Relaxed structures: BN

One point defect at a time was put into BN: B vacancy (site 1 of 2); H interstitial. The perfect cell has 36 atoms. Its lattice was held, and the atoms relaxed.

A neutral B vacancy (site 1 of 2) in BN (P-6m2), 36-atom cell, spin-polarized, relaxed in rev-vdW-DF2 (VASP):
{"group": "R3m", "cell": {"a": 7.532, "c": 19.433}, "sites": [["B", "3a", 0, 0, 0.3332], ["B", "3a", 0, 0, 0.6667], ["B", "9b", 0.222, 0.111, 0.8339], ["B", "9b", 0.2222, 0.4444, 0.1667], ["B", "9b", 0.2222, 0.4444, 0.8328], ["B", "18c", 0.0002, 0.3363, 0.6666], ["N", "9b", 0.111, 0.5555, 0.8332], ["N", "9b", 0.1111, 0.5555, 0.5002], ["N", "9b", 0.1111, 0.5555, 0.1667], ["N", "9b", 0.2154, 0.4309, 0.6667], ["N", "9b", 0.2204, 0.1102, 0.3332], ["N", "9b", 0.2216, 0.1108, 0.6666]]}

A neutral H interstitial in BN (P-6m2), 36-atom cell, spin-polarized, relaxed in rev-vdW-DF2 (VASP):
{"group": "R3m", "cell": {"a": 7.532, "c": 19.433}, "sites": [["B", "9b", 0.1055, 0.5528, 0.9455], ["B", "9b", 0.1106, 0.2211, 0.9444], ["B", "9b", 0.111, 0.5555, 0.2751], ["B", "9b", 0.2219, 0.4438, 0.1138], ["B", "9b", 0.2219, 0.111, 0.7779], ["B", "9b", 0.2221, 0.4442, 0.7784], ["H", "3a", 0, 0, 0.3535], ["N", "3a", 0, 0, 0.2985], ["N", "3a", 0, 0, 0.6079], ["N", "3a", 0, 0, 0.9448], ["N", "9b", 0.111, 0.5555, 0.4439], ["N", "9b", 0.1111, 0.2221, 0.4467], ["N", "9b", 0.1111, 0.5555, 0.7791], ["N", "18c", 0.0003, 0.3334, 0.9431]]}
